Relaxed structures: Th2Co17

A uniaxial stress strained Th2Co17 along [11-20]. Positive strain is tensile. The atoms and the rest of the lattice relaxed, so that the only stress is the imposed one.

Th2Co17 (R-3m), spin-polarized, relaxed in PBEsol:
{"group": "R-3m", "cell": {"a": 8.243, "c": 11.976}, "sites": [["Co", "6c", 0, 0, 0.0972], ["Co", "9d", 0, 0.5, 0.5], ["Co", "18f", 0, 0.2848, 0], ["Co", "18h", 0.0055, 0.5027, 0.8482], ["Th", "6c", 0, 0, 0.3439]]}

Th2Co17 (R-3m), -3% uniaxial strain along [11-20], spin-polarized, relaxed in PBEsol:
{"group": "C2/m", "cell": {"a": 9.378, "b": 7.996, "c": 6.283, "beta": 99.0}, "sites": [["Co", "2c", 0, 0, 0.5], ["Co", "4e", 0.25, 0.25, 0], ["Co", "4g", 0, 0.2911, 0], ["Co", "4i", 0.0961, 0, 0.903], ["Co", "4i", 0.1565, 0.5, 0.8518], ["Co", "8j", 0.0993, 0.2474, 0.6557], ["Co", "8j", 0.1405, 0.1449, 0.283], ["Th", "4i", 0.1591, 0.5, 0.3486]]}

Th2Co17 (R-3m), -1.5% uniaxial strain along [11-20], spin-polarized, relaxed in PBEsol:
{"group": "C2/m", "cell": {"a": 9.333, "b": 8.12, "c": 6.246, "beta": 99.1}, "sites": [["Co", "2c", 0, 0, 0.5], ["Co", "4e", 0.25, 0.25, 0], ["Co", "4g", 0, 0.2874, 0], ["Co", "4i", 0.0968, 0, 0.9028], ["Co", "4i", 0.1553, 0.5, 0.853], ["Co", "8j", 0.0995, 0.2466, 0.6551], ["Co", "8j", 0.1416, 0.1436, 0.284], ["Th", "4i", 0.1574, 0.5, 0.3462]]}

Th2Co17 (R-3m), +1.5% uniaxial strain along [11-20], spin-polarized, relaxed in PBEsol:
{"group": "C2/m", "cell": {"a": 9.261, "b": 8.367, "c": 6.179, "beta": 99.28}, "sites": [["Co", "2c", 0, 0, 0.5], ["Co", "4e", 0.25, 0.25, 0], ["Co", "4g", 0, 0.2832, 0], ["Co", "4i", 0.0976, 0, 0.9027], ["Co", "4i", 0.1541, 0.5, 0.8539], ["Co", "8j", 0.0995, 0.2453, 0.654], ["Co", "8j", 0.1429, 0.1413, 0.2852], ["Th", "4i", 0.1551, 0.5, 0.3421]]}

Th2Co17 (R-3m), +3% uniaxial strain along [11-20], spin-polarized, relaxed in PBEsol:
{"group": "C2/m", "cell": {"a": 9.231, "b": 8.491, "c": 6.148, "beta": 99.36}, "sites": [["Co", "2c", 0, 0, 0.5], ["Co", "4e", 0.25, 0.25, 0], ["Co", "4g", 0, 0.2822, 0], ["Co", "4i", 0.0978, 0, 0.9026], ["Co", "4i", 0.1538, 0.5, 0.8538], ["Co", "8j", 0.0994, 0.2448, 0.6534], ["Co", "8j", 0.1431, 0.1403, 0.2853], ["Th", "4i", 0.1544, 0.5, 0.3406]]}

Th2Co17 (R-3m), +3% uniaxial strain along [11-20], other dimensions held, spin-polarized, relaxed in PBEsol:
{"group": "C2/m", "cell": {"a": 9.295, "b": 8.491, "c": 6.212, "beta": 99.19}, "sites": [["Co", "2c", 0, 0, 0.5], ["Co", "4e", 0.25, 0.25, 0], ["Co", "4g", 0, 0.2818, 0], ["Co", "4i", 0.0974, 0, 0.9027], ["Co", "4i", 0.1546, 0.5, 0.8539], ["Co", "8j", 0.0991, 0.2448, 0.6544], ["Co", "8j", 0.1426, 0.1405, 0.2843], ["Th", "4i", 0.155, 0.5, 0.3411]]}
